Relaxed structures: MnCoPtNi

The outermost plane of Mn on both faces of a (110) film of MnCoPtNi was replaced by Fe, Cu or W. The film has 16 atoms in its cell. They relaxed, at the in-plane lattice that an earlier step gave it.

A (110) film of MnCoPtNi, about 8 Å thick (on the ordered crystal's own axes), spin-polarized, relaxed in PBEsol:
16
Lattice="5.1839 0 0 0 4.4511 0 0 0 19.3825" pbc="T T F"
Mn 5.153 2.894 6.356
Pt 1.33 0.672 6.484
Ni 3.862 0.62 6.612
Co 2.7 2.807 6.649
Co 2.661 1.31 8.616
Mn 5.097 1.308 8.588
Pt 1.277 3.532 8.632
Ni 3.84 3.528 8.663
Ni 3.84 1.959 10.72
Pt 1.277 1.955 10.75
Co 2.661 4.177 10.767
Mn 5.097 4.179 10.794
Co 2.7 2.68 12.733
Ni 3.862 0.415 12.77
Pt 1.33 0.364 12.899
Mn 5.153 2.593 13.027

A (110) film of MnCoPtNi, about 8 Å thick (on the ordered crystal's own axes), with Fe for the outermost Mn, spin-polarized, relaxed in PBEsol:
16
Lattice="5.1839 0 0 0 4.4511 0 0 0 19.6744" pbc="T T F"
Pt 1.31 0.658 6.64
Fe 5.098 2.874 6.674
Ni 3.871 0.603 6.764
Co 2.714 2.787 6.775
Mn 5.107 1.289 8.748
Co 2.662 1.291 8.752
Pt 1.304 3.51 8.768
Ni 3.853 3.507 8.802
Pt 1.304 1.977 10.907
Ni 3.853 1.98 10.872
Co 2.662 4.196 10.922
Mn 5.107 4.197 10.927
Ni 3.871 0.433 12.91
Co 2.714 2.7 12.899
Pt 1.31 0.377 13.035
Fe 5.098 2.613 13

A (110) film of MnCoPtNi, about 8 Å thick (on the ordered crystal's own axes), with Cu for the outermost Mn, spin-polarized, relaxed in PBEsol:
16
Lattice="5.1839 0 0 0 4.4511 0 0 0 19.6744" pbc="T T F"
Pt 1.32 0.603 6.632
Cu 5.145 2.81 6.636
Ni 3.888 0.557 6.755
Co 2.67 2.753 6.824
Mn 5.1 1.322 8.708
Co 2.663 1.31 8.751
Pt 1.286 3.549 8.805
Ni 3.848 3.532 8.825
Ni 3.848 1.954 10.849
Pt 1.286 1.938 10.87
Co 2.663 4.177 10.923
Mn 5.1 4.165 10.967
Ni 3.888 0.478 12.92
Co 2.67 2.734 12.851
Pt 1.32 0.433 13.042
Cu 5.145 2.677 13.039

A (110) film of MnCoPtNi, about 8 Å thick (on the ordered crystal's own axes), with W for the outermost Mn, spin-polarized, relaxed in PBEsol:
16
Lattice="5.1839 0 0 0 4.4511 0 0 0 19.6744" pbc="T T F"
Pt 1.321 0.593 6.594
Ni 3.825 0.54 6.708
W 5.093 2.773 6.737
Co 2.718 2.733 6.766
Co 2.68 1.278 8.724
Mn 5.109 1.296 8.713
Pt 1.316 3.521 8.792
Ni 3.857 3.507 8.822
Pt 1.316 1.966 10.882
Ni 3.857 1.98 10.852
Co 2.68 4.208 10.95
Mn 5.109 4.19 10.962
W 5.093 2.713 12.937
Co 2.718 2.754 12.909
Ni 3.825 0.496 12.966
Pt 1.321 0.443 13.081
